YScGa6 (P4/mmm)

This crystal was built from YScIn6 (P4/mmm) by replacing In by Ga.

r2SCAN: meta-GGA DFT (VASP), gave the structure
PBEsol: plane-wave DFT (Quantum ESPRESSO), relaxed for itself
PET-MAD-S 1.6: machine-learned potential, relaxed for itself
LDA: plane-wave DFT (VASP), relaxed for itself

Computing times, on virtual CPUs of a shared Intel Xeon server
Method | k-points | One run
r2SCAN (VASP) | 10×10×5 | not given
r2SCAN (GPAW) | 10×10×5 | 3.5 min on 4 CPUs
PBEsol (Quantum ESPRESSO) | 10×10×5 | not given
LDA (VASP) | 10×10×5 | not given
rSCAN (GPAW) | 10×10×5 | 6.7 min on 2 CPUs
mBEEF (VASP) | 10×10×5 | not given
HSE06 (VASP) | 8×8×4 | not given
HSE12s (VASP) | 8×8×4 | not given
PET-MAD-S 1.6 | n/a | under 1 s on 1 CPU
One run is the wall time to compute the 8-atom cell from scratch, at fixed geometry with those k-points, plus any analysis of its bands, orbitals and charges, which differs between methods. HSE06 (VASP) takes its exact exchange from every second k-point along each axis.

The density of states is a broadened average over interpolated bands, and can be 20% or more from the value at the Fermi level itself.

The crystal is tetragonal (P4/mmm). Its primitive cell in POSCAR format:
YScGa6
1.0
4.1641 0 0
0 4.1641 0
0 0 8.3162
Sc Y Ga
1 1 6
Direct
0 0 0.5
0 0 0
0.5 0.5 0
0.5 0.5 0.5
0 0.5 0.2597
0 0.5 0.7403
0.5 0 0.2597
0.5 0 0.7403

At 0 K, PET-MAD-S 1.6 finds no imaginary vibration in a supercell of 32 atoms.

Formation energy (eV/atom): r2SCAN gives −0.531, PBEsol gives −0.562, PET-MAD-S 1.6 gives −0.533
Volume per atom (Å³): r2SCAN gives 18.02, PBEsol gives 17.56, PET-MAD-S 1.6 gives 18.12, LDA gives 16.97
Bulk modulus (GPa): PET-MAD-S 1.6 gives 62
Density of states at E_F (states/eV per atom): r2SCAN gives 0.38, PBEsol gives 0.40, LDA gives 0.38

It has no band gap in r2SCAN. It has none in HSE06 or HSE12s either.